Relaxed structures: InBO3

In InBO3, every In atom was replaced by Al, Sc or Lu. Each began in the structure of InBO3, and the atoms and the lattice relaxed within its symmetry.

ScBO3 (R-3c), relaxed in PBE (VASP):
{"group": "R-3c", "cell": {"a": 4.801, "c": 15.47}, "sites": [["B", "6a", 0, 0, 0.25], ["O", "18e", 0, 0.2891, 0.75], ["Sc", "6b", 0, 0, 0]]}

LuBO3 (R-3c), held on the lattice of InBO3, relaxed in PBE (VASP):
{"group": "R-3c", "cell": {"a": 4.896, "c": 15.74}, "sites": [["B", "6a", 0, 0, 0.25], ["Lu", "6b", 0, 0, 0], ["O", "18e", 0, 0.2812, 0.75]]}
